Relaxed structures: MoVS4

One point defect at a time was put into MoVS4: S vacancy (site 4 of 4); V vacancy. The perfect cell has 48 atoms. Its lattice was held, and the atoms relaxed.

A neutral S vacancy (site 4 of 4) in MoVS4 (P-3m1), 48-atom cell, spin-polarized, relaxed in PBE+D3(BJ):
{"group": "P3m1", "cell": {"a": 6.288, "c": 23.647}, "sites": [["Mo", "1a", 0, 0, 0.3726], ["Mo", "1b", "1/3", "2/3", 0.6273], ["Mo", "3d", 0.3287, 0.1644, 0.6277], ["Mo", "3d", 0.5, 0, 0.3727], ["S", "1a", 0, 0, 0.0601], ["S", "1a", 0, 0, 0.1852], ["S", "1a", 0, 0, 0.5622], ["S", "1b", "1/3", "2/3", 0.3065], ["S", "1b", "1/3", "2/3", 0.4389], ["S", "1b", "1/3", "2/3", 0.8143], ["S", "1b", "1/3", "2/3", 0.9395], ["S", "3d", 0, 0.5, 0.0601], ["S", "3d", 0.0024, 0.5012, 0.6935], ["S", "3d", 0.3332, 0.1666, 0.4389], ["S", "3d", 0.3332, 0.1666, 0.8143], ["S", "3d", 0.3334, 0.1667, 0.9396], ["S", "3d", 0.3334, 0.1667, 0.3064], ["S", "3d", 0.5, 0, 0.1852], ["S", "3d", 0.5033, 0.0066, 0.5617], ["V", "1a", 0, 0, 0.8773], ["V", "1b", "1/3", "2/3", 0.1225], ["V", "3d", 0.3333, "1/6", 0.1225], ["V", "3d", 0.5, 0.0001, 0.8773]]}

A neutral V vacancy in MoVS4 (P-3m1), 48-atom cell, spin-polarized, relaxed in PBE+D3(BJ):
{"group": "P3m1", "cell": {"a": 6.288, "c": 23.647}, "sites": [["Mo", "1a", 0, 0, 0.3723], ["Mo", "1b", "1/3", "2/3", 0.6267], ["Mo", "3d", 0.3334, 0.1667, 0.627], ["Mo", "3d", 0.5, 0, 0.3723], ["S", "1a", 0, 0, 0.0605], ["S", "1a", 0, 0, 0.1855], ["S", "1a", 0, 0, 0.5608], ["S", "1a", 0, 0, 0.6933], ["S", "1b", "1/3", "2/3", 0.3061], ["S", "1b", "1/3", "2/3", 0.4385], ["S", "1b", "1/3", "2/3", 0.8161], ["S", "1b", "1/3", "2/3", 0.9392], ["S", "3d", 0.0007, 0.5003, 0.6931], ["S", "3d", 0.001, 0.5005, 0.0607], ["S", "3d", 0.3333, 0.1667, 0.4385], ["S", "3d", 0.3333, 0.1667, 0.3061], ["S", "3d", 0.3491, 0.1746, 0.9405], ["S", "3d", 0.35, 0.175, 0.8147], ["S", "3d", 0.5002, 0.0003, 0.5607], ["S", "3d", 0.5002, 0.0004, 0.1857], ["V", "1b", "1/3", "2/3", 0.1233], ["V", "3d", 0.3334, 0.1667, 0.1229], ["V", "3d", 0.5047, 0.0093, 0.8778]]}
